Relaxed structures: In3GaAl4N8

One point defect at a time was put into In3GaAl4N8: N vacancy (site 7 of 8); Al vacancy (site 2 of 4). The perfect cell has 48 atoms. Its lattice was held, and the atoms relaxed.

In3GaAl4N8 (P3m1), relaxed in r2SCAN:
{"group": "P3m1", "cell": {"a": 3.271, "c": 21.413}, "sites": [["Al", "1a", 0, 0, 0.1394], ["Al", "1a", 0, 0, 0.3671], ["Al", "1b", "1/3", "2/3", 0.2531], ["Al", "1b", "1/3", "2/3", 0.481], ["Ga", "1a", 0, 0, 0.8811], ["In", "1a", 0, 0, 0.609], ["In", "1b", "1/3", "2/3", 0.0113], ["In", "1b", "1/3", "2/3", 0.7506], ["N", "1a", 0, 0, 0.0522], ["N", "1a", 0, 0, 0.2793], ["N", "1a", 0, 0, 0.5065], ["N", "1a", 0, 0, 0.7911], ["N", "1b", "1/3", "2/3", 0.1653], ["N", "1b", "1/3", "2/3", 0.3931], ["N", "1b", "1/3", "2/3", 0.6503], ["N", "1b", "1/3", "2/3", 0.9094]]}

In3GaAl4N8 (P3m1), relaxed in PBEsol:
{"group": "P3m1", "cell": {"a": 3.271, "c": 21.385}, "sites": [["Al", "1a", 0, 0, 0.1394], ["Al", "1a", 0, 0, 0.3674], ["Al", "1b", "1/3", "2/3", 0.2533], ["Al", "1b", "1/3", "2/3", 0.4815], ["Ga", "1a", 0, 0, 0.8811], ["In", "1a", 0, 0, 0.6092], ["In", "1b", "1/3", "2/3", 0.011], ["In", "1b", "1/3", "2/3", 0.7505], ["N", "1a", 0, 0, 0.0518], ["N", "1a", 0, 0, 0.2792], ["N", "1a", 0, 0, 0.5068], ["N", "1a", 0, 0, 0.7909], ["N", "1b", "1/3", "2/3", 0.1651], ["N", "1b", "1/3", "2/3", 0.3932], ["N", "1b", "1/3", "2/3", 0.6503], ["N", "1b", "1/3", "2/3", 0.9093]]}

In3GaAl4N8 (P3m1), relaxed in r2SCAN+D4:
{"group": "P3m1", "cell": {"a": 3.262, "c": 21.357}, "sites": [["Al", "1a", 0, 0, 0.6329], ["Al", "1a", 0, 0, 0.8606], ["Al", "1b", "1/3", "2/3", 0.519], ["Al", "1b", "1/3", "2/3", 0.7469], ["Ga", "1a", 0, 0, 0.1188], ["In", "1a", 0, 0, 0.391], ["In", "1b", "1/3", "2/3", 0.2494], ["In", "1b", "1/3", "2/3", 0.9887], ["N", "1a", 0, 0, 0.2088], ["N", "1a", 0, 0, 0.4935], ["N", "1a", 0, 0, 0.7208], ["N", "1a", 0, 0, 0.9478], ["N", "1b", "1/3", "2/3", 0.0905], ["N", "1b", "1/3", "2/3", 0.3496], ["N", "1b", "1/3", "2/3", 0.6069], ["N", "1b", "1/3", "2/3", 0.8347]]}

A neutral N vacancy (site 7 of 8) in In3GaAl4N8 (P3m1), 48-atom cell, relaxed in r2SCAN:
{"group": "P31m", "cell": {"a": 5.665, "c": 21.413}, "sites": [["Al", "1a", 0, 0, 0.6344], ["Al", "1a", 0, 0, 0.8321], ["Al", "2b", "1/3", "2/3", 0.6308], ["Al", "2b", "1/3", "2/3", 0.8611], ["Al", "3c", 0, 0.6528, 0.7433], ["Al", "3c", 0, 0.6689, 0.5212], ["Ga", "1a", 0, 0, 0.1202], ["Ga", "2b", "1/3", "2/3", 0.1183], ["In", "1a", 0, 0, 0.392], ["In", "2b", "1/3", "2/3", 0.3929], ["In", "3c", 0, 0.6652, 0.2503], ["In", "3c", 0, 0.6948, 0.988], ["N", "1a", 0, 0, 0.2091], ["N", "1a", 0, 0, 0.4983], ["N", "1a", 0, 0, 0.7275], ["N", "2b", "1/3", "2/3", 0.2076], ["N", "2b", "1/3", "2/3", 0.5004], ["N", "2b", "1/3", "2/3", 0.72], ["N", "2b", "1/3", "2/3", 0.9479], ["N", "3c", 0, 0.6638, 0.8326], ["N", "3c", 0, 0.6656, 0.3511], ["N", "3c", 0, 0.6673, 0.0889], ["N", "3c", 0, 0.6702, 0.6114]]}

A neutral N vacancy (site 7 of 8) in In3GaAl4N8 (P3m1), 48-atom cell, relaxed in PBEsol:
{"group": "P31m", "cell": {"a": 5.666, "c": 21.385}, "sites": [["Al", "1a", 0, 0, 0.6341], ["Al", "1a", 0, 0, 0.8344], ["Al", "2b", "1/3", "2/3", 0.6305], ["Al", "2b", "1/3", "2/3", 0.8612], ["Al", "3c", 0, 0.6543, 0.7433], ["Al", "3c", 0, 0.6688, 0.5205], ["Ga", "1a", 0, 0, 0.1203], ["Ga", "2b", "1/3", "2/3", 0.1182], ["In", "1a", 0, 0, 0.3918], ["In", "2b", "1/3", "2/3", 0.3928], ["In", "3c", 0, 0.6651, 0.2504], ["In", "3c", 0, 0.6951, 0.9881], ["N", "1a", 0, 0, 0.2095], ["N", "1a", 0, 0, 0.4976], ["N", "1a", 0, 0, 0.7271], ["N", "2b", "1/3", "2/3", 0.2078], ["N", "2b", "1/3", "2/3", 0.4996], ["N", "2b", "1/3", "2/3", 0.7201], ["N", "2b", "1/3", "2/3", 0.9485], ["N", "3c", 0, 0.6636, 0.8331], ["N", "3c", 0, 0.6656, 0.3511], ["N", "3c", 0, 0.6676, 0.089], ["N", "3c", 0, 0.67, 0.611]]}

A neutral N vacancy (site 7 of 8) in In3GaAl4N8 (P3m1), 48-atom cell, relaxed in r2SCAN+D4:
{"group": "P31m", "cell": {"a": 5.649, "c": 21.357}, "sites": [["Al", "1a", 0, 0, 0.1676], ["Al", "1a", 0, 0, 0.3655], ["Al", "2b", "1/3", "2/3", 0.1389], ["Al", "2b", "1/3", "2/3", 0.3692], ["Al", "3c", 0, 0.3311, 0.4788], ["Al", "3c", 0, 0.3469, 0.2567], ["Ga", "1a", 0, 0, 0.8798], ["Ga", "2b", "1/3", "2/3", 0.8819], ["In", "1a", 0, 0, 0.6079], ["In", "2b", "1/3", "2/3", 0.607], ["In", "3c", 0, 0.3046, 0.0121], ["In", "3c", 0, 0.3349, 0.7497], ["N", "1a", 0, 0, 0.2725], ["N", "1a", 0, 0, 0.5016], ["N", "1a", 0, 0, 0.7909], ["N", "2b", "1/3", "2/3", 0.0521], ["N", "2b", "1/3", "2/3", 0.28], ["N", "2b", "1/3", "2/3", 0.4995], ["N", "2b", "1/3", "2/3", 0.7925], ["N", "3c", 0, 0.3298, 0.3885], ["N", "3c", 0, 0.3326, 0.9113], ["N", "3c", 0, 0.3344, 0.649], ["N", "3c", 0, 0.3363, 0.1673]]}

A neutral Al vacancy (site 2 of 4) in In3GaAl4N8 (P3m1), 48-atom cell, spin-polarized, relaxed in r2SCAN:
{"group": "P31m", "cell": {"a": 5.665, "c": 21.413}, "sites": [["Al", "1a", 0, 0, 0.8606], ["Al", "2b", "1/3", "2/3", 0.6351], ["Al", "2b", "1/3", "2/3", 0.8609], ["Al", "3c", 0, 0.6614, 0.7475], ["Al", "3c", 0, 0.6621, 0.5182], ["Ga", "1a", 0, 0, 0.1185], ["Ga", "2b", "1/3", "2/3", 0.1189], ["In", "1a", 0, 0, 0.3929], ["In", "2b", "1/3", "2/3", 0.3893], ["In", "3c", 0, 0.6667, 0.989], ["In", "3c", 0, 0.6679, 0.2493], ["N", "1a", 0, 0, 0.2077], ["N", "1a", 0, 0, 0.4958], ["N", "1a", 0, 0, 0.7315], ["N", "1a", 0, 0, 0.948], ["N", "2b", "1/3", "2/3", 0.2084], ["N", "2b", "1/3", "2/3", 0.4897], ["N", "2b", "1/3", "2/3", 0.7231], ["N", "2b", "1/3", "2/3", 0.9481], ["N", "3c", 0, 0.5984, 0.6033], ["N", "3c", 0, 0.6662, 0.8358], ["N", "3c", 0, 0.6664, 0.0902], ["N", "3c", 0, 0.6704, 0.3485]]}

A neutral Al vacancy (site 2 of 4) in In3GaAl4N8 (P3m1), 48-atom cell, spin-polarized, relaxed in PBEsol:
{"group": "P31m", "cell": {"a": 5.666, "c": 21.385}, "sites": [["Al", "1a", 0, 0, 0.8589], ["Al", "2b", "1/3", "2/3", 0.6353], ["Al", "2b", "1/3", "2/3", 0.8598], ["Al", "3c", 0, 0.6625, 0.5187], ["Al", "3c", 0, 0.6643, 0.7469], ["Ga", "1a", 0, 0, 0.1182], ["Ga", "2b", "1/3", "2/3", 0.1185], ["In", "1a", 0, 0, 0.3933], ["In", "2b", "1/3", "2/3", 0.3898], ["In", "3c", 0, 0.6671, 0.9887], ["In", "3c", 0, 0.6678, 0.2496], ["N", "1a", 0, 0, 0.2078], ["N", "1a", 0, 0, 0.4953], ["N", "1a", 0, 0, 0.7326], ["N", "1a", 0, 0, 0.9476], ["N", "2b", "1/3", "2/3", 0.2085], ["N", "2b", "1/3", "2/3", 0.4896], ["N", "2b", "1/3", "2/3", 0.7237], ["N", "2b", "1/3", "2/3", 0.9481], ["N", "3c", 0, 0.6006, 0.6038], ["N", "3c", 0, 0.6655, 0.8362], ["N", "3c", 0, 0.6664, 0.09], ["N", "3c", 0, 0.6704, 0.3485]]}

A neutral Al vacancy (site 2 of 4) in In3GaAl4N8 (P3m1), 48-atom cell, spin-polarized, relaxed in r2SCAN+D4:
{"group": "P31m", "cell": {"a": 5.649, "c": 21.357}, "sites": [["Al", "1a", 0, 0, 0.1395], ["Al", "2b", "1/3", "2/3", 0.1394], ["Al", "2b", "1/3", "2/3", 0.3648], ["Al", "3c", 0, 0.3374, 0.4816], ["Al", "3c", 0, 0.3383, 0.2527], ["Ga", "1a", 0, 0, 0.8816], ["Ga", "2b", "1/3", "2/3", 0.8812], ["In", "1a", 0, 0, 0.607], ["In", "2b", "1/3", "2/3", 0.6105], ["In", "3c", 0, 0.3321, 0.7506], ["In", "3c", 0, 0.3334, 0.0111], ["N", "1a", 0, 0, 0.0521], ["N", "1a", 0, 0, 0.269], ["N", "1a", 0, 0, 0.5043], ["N", "1a", 0, 0, 0.7923], ["N", "2b", "1/3", "2/3", 0.0521], ["N", "2b", "1/3", "2/3", 0.2768], ["N", "2b", "1/3", "2/3", 0.5101], ["N", "2b", "1/3", "2/3", 0.7916], ["N", "3c", 0, 0.3296, 0.6515], ["N", "3c", 0, 0.3335, 0.1643], ["N", "3c", 0, 0.3336, 0.9099], ["N", "3c", 0, 0.3991, 0.3963]]}
